Monoclinic Sr6CaLa7 from first principles

Sr6CaLa7 was modelled from Sr3Ca4 (R3m; itself made from Ca by substitution) by replacing 87.5% of the Ca by La in an ordered pattern.

Method
The geometry is from PBEsol (Quantum ESPRESSO, 40 Ry cutoff) under symmetry constraints. Values from the machine-learned potential PET-OMAD-S follow a separate relaxation.

Computing times, on virtual CPUs of a shared server
Method | k-points | One run
PBEsol (Quantum ESPRESSO) | 8×4×1 | 4.8 min on 8 CPUs
PET-OMAD-S | n/a | under 1 s on 1 CPU
One run is the wall time to compute the 14-atom cell from scratch, at fixed geometry with those k-points, plus any analysis of its bands, orbitals and charges, which differs between methods.

The density of states is a broadened average over interpolated bands, and can be 20% or more from the value at the Fermi level itself.

Structure
The crystal is monoclinic (Pm). Its primitive cell in extended XYZ format, in Å:
14
Lattice="-1.9066 -3.3023 0 -5.7507 3.3202 -0.012 1.8812 -1.0861 -22.4403" pbc="T T T"
La -5.719 3.302 -0.242
La -3.925 0.064 -0.317
La -3.84 2.217 -3.243
La -5.667 1.07 -6.167
La -1.974 1.14 -6.244
La -3.859 2.228 -12.763
La -1.904 -1.102 -12.706
Ca -1.919 -1.094 -3.239
Sr -0.006 0.003 -9.451
Sr -3.846 0.019 -9.522
Sr -0.009 -2.196 -15.957
Sr -1.922 1.11 -15.933
Sr -0.053 0.031 -19.501
Sr -3.874 0.035 -19.446

Stability
At 0 K, PET-OMAD-S finds a vibration that is very soft or unstable. In PBEsol it is unstable against its elements.

Properties
Formation energy (eV/atom): PBEsol gives 0.119, PET-OMAD-S gives 0.135
Volume per atom (Å³): PBEsol gives 40.59, PET-OMAD-S gives 40.89
Density of states within 0.4 eV of E_F (states/eV per atom): PBEsol gives 1.50

It has no band gap in PBEsol, and the states at the Fermi level are mainly La d and Sr d.